Relaxed structures: YPd7

In YPd7, one Y atom in 4 was replaced by Ca, La or Ta. All runs used one cell of 32 atoms, in which the atoms and the lattice relaxed.

YPd7 (Fm-3m), relaxed in GAM (VASP):
{"group": "Fm-3m", "cell": {"a": 8.184}, "sites": [["Pd", "4b", 0, 0, 0.5], ["Pd", "24d", 0, 0.25, 0.25], ["Y", "4a", 0, 0, 0]]}

YPd7 (Fm-3m), relaxed in HSE06 (our DFT code):
{"group": "Fm-3m", "cell": {"a": 8.004}, "sites": [["Pd", "4b", 0, 0, 0.5], ["Pd", "24d", 0, 0.25, 0.25], ["Y", "4a", 0, 0, 0]]}

Ca substituting for Y in YPd7 (Fm-3m), 1 in 4, relaxed in r2SCAN (our DFT code):
{"group": "Pm-3m", "cell": {"a": 7.988}, "sites": [["Ca", "1a", 0, 0, 0], ["Pd", "1b", 0.5, 0.5, 0.5], ["Pd", "3d", 0, 0, 0.5], ["Pd", "12i", 0, 0.2505, 0.2505], ["Pd", "12j", 0.25, 0.25, 0.5], ["Y", "3c", 0, 0.5, 0.5]]}

Ca substituting for Y in YPd7 (Fm-3m), 1 in 4, relaxed in PBEsol (our DFT code):
{"group": "Pm-3m", "cell": {"a": 7.917}, "sites": [["Ca", "1a", 0, 0, 0], ["Pd", "1b", 0.5, 0.5, 0.5], ["Pd", "3d", 0, 0, 0.5], ["Pd", "12i", 0, 0.2503, 0.2503], ["Pd", "12j", 0.2499, 0.2499, 0.5], ["Y", "3c", 0, 0.5, 0.5]]}

Ca substituting for Y in YPd7 (Fm-3m), 1 in 4, relaxed in GAM (VASP):
{"group": "Pm-3m", "cell": {"a": 8.184}, "sites": [["Ca", "1a", 0, 0, 0], ["Pd", "1b", 0.5, 0.5, 0.5], ["Pd", "3d", 0, 0, 0.5], ["Pd", "12i", 0, 0.251, 0.251], ["Pd", "12j", 0.2501, 0.2501, 0.5], ["Y", "3c", 0, 0.5, 0.5]]}

Ca substituting for Y in YPd7 (Fm-3m), 1 in 4, relaxed in HSE06 (our DFT code):
{"group": "Pm-3m", "cell": {"a": 8.001}, "sites": [["Ca", "1a", 0, 0, 0], ["Pd", "1b", 0.5, 0.5, 0.5], ["Pd", "3d", 0, 0, 0.5], ["Pd", "12i", 0, 0.2511, 0.2511], ["Pd", "12j", 0.2501, 0.2501, 0.5], ["Y", "3c", 0, 0.5, 0.5]]}

La substituting for Y in YPd7 (Fm-3m), 1 in 4, relaxed in r2SCAN (our DFT code):
{"group": "Pm-3m", "cell": {"a": 8.02}, "sites": [["La", "1a", 0, 0, 0], ["Pd", "1b", 0.5, 0.5, 0.5], ["Pd", "3d", 0, 0, 0.5], ["Pd", "12i", 0, 0.2528, 0.2528], ["Pd", "12j", 0.2509, 0.2509, 0.5], ["Y", "3c", 0, 0.5, 0.5]]}

La substituting for Y in YPd7 (Fm-3m), 1 in 4, relaxed in PBEsol (our DFT code):
{"group": "Pm-3m", "cell": {"a": 7.947}, "sites": [["La", "1a", 0, 0, 0], ["Pd", "1b", 0.5, 0.5, 0.5], ["Pd", "3d", 0, 0, 0.5], ["Pd", "12i", 0, 0.2524, 0.2524], ["Pd", "12j", 0.2508, 0.2508, 0.5], ["Y", "3c", 0, 0.5, 0.5]]}

La substituting for Y in YPd7 (Fm-3m), 1 in 4, relaxed in GAM (VASP):
{"group": "Pm-3m", "cell": {"a": 8.21}, "sites": [["La", "1a", 0, 0, 0], ["Pd", "1b", 0.5, 0.5, 0.5], ["Pd", "3d", 0, 0, 0.5], ["Pd", "12i", 0, 0.2525, 0.2525], ["Pd", "12j", 0.2508, 0.2508, 0.5], ["Y", "3c", 0, 0.5, 0.5]]}

La substituting for Y in YPd7 (Fm-3m), 1 in 4, relaxed in HSE06 (our DFT code):
{"group": "Pm-3m", "cell": {"a": 8.029}, "sites": [["La", "1a", 0, 0, 0], ["Pd", "1b", 0.5, 0.5, 0.5], ["Pd", "3d", 0, 0, 0.5], ["Pd", "12i", 0, 0.2526, 0.2526], ["Pd", "12j", 0.2509, 0.2509, 0.5], ["Y", "3c", 0, 0.5, 0.5]]}

Ta substituting for Y in YPd7 (Fm-3m), 1 in 4, relaxed in r2SCAN (our DFT code):
{"group": "Pm-3m", "cell": {"a": 7.962}, "sites": [["Pd", "1b", 0.5, 0.5, 0.5], ["Pd", "3d", 0, 0, 0.5], ["Pd", "12i", 0, 0.2424, 0.2424], ["Pd", "12j", 0.2485, 0.2485, 0.5], ["Ta", "1a", 0, 0, 0], ["Y", "3c", 0, 0.5, 0.5]]}

Ta substituting for Y in YPd7 (Fm-3m), 1 in 4, relaxed in PBEsol (our DFT code):
{"group": "Pm-3m", "cell": {"a": 7.895}, "sites": [["Pd", "1b", 0.5, 0.5, 0.5], ["Pd", "3d", 0, 0, 0.5], ["Pd", "12i", 0, 0.2431, 0.2431], ["Pd", "12j", 0.2487, 0.2487, 0.5], ["Ta", "1a", 0, 0, 0], ["Y", "3c", 0, 0.5, 0.5]]}

Ta substituting for Y in YPd7 (Fm-3m), 1 in 4, relaxed in GAM (VASP):
{"group": "Pm-3m", "cell": {"a": 8.137}, "sites": [["Pd", "1b", 0.5, 0.5, 0.5], ["Pd", "3d", 0, 0, 0.5], ["Pd", "12i", 0, 0.2424, 0.2424], ["Pd", "12j", 0.2483, 0.2483, 0.5], ["Ta", "1a", 0, 0, 0], ["Y", "3c", 0, 0.5, 0.5]]}

Ta substituting for Y in YPd7 (Fm-3m), 1 in 4, relaxed in HSE06 (our DFT code):
{"group": "Pm-3m", "cell": {"a": 7.967}, "sites": [["Pd", "1b", 0.5, 0.5, 0.5], ["Pd", "3d", 0, 0, 0.5], ["Pd", "12i", 0, 0.2419, 0.2419], ["Pd", "12j", 0.2483, 0.2483, 0.5], ["Ta", "1a", 0, 0, 0], ["Y", "3c", 0, 0.5, 0.5]]}
